Relaxed structures: MoIrCo

In MoIrCo, every Ir atom was replaced by Cu, Ru, Rh or Pt. Each began in the structure of MoIrCo, and the atoms and the lattice relaxed within its symmetry.

MoIrCo (P21/m), relaxed in PBEsol:
{"group": "P2_1/m", "cell": {"a": 4.592, "b": 4.214, "c": 4.651, "beta": 119.34}, "sites": [["Co", "2e", 0.1584, 0.25, 0.5077], ["Ir", "2e", 0.4829, 0.75, 0.8211], ["Mo", "2e", 0.1739, 0.75, 0.1835]]}

MoCuCo (P21/m), held on the lattice of MoIrCo, relaxed in PBEsol:
{"group": "P2_1/m", "cell": {"a": 4.592, "b": 4.214, "c": 4.651, "beta": 119.34}, "sites": [["Co", "2e", 0.1642, 0.25, 0.4909], ["Cu", "2e", 0.4975, 0.75, 0.8547], ["Mo", "2e", 0.1839, 0.75, 0.2135]]}
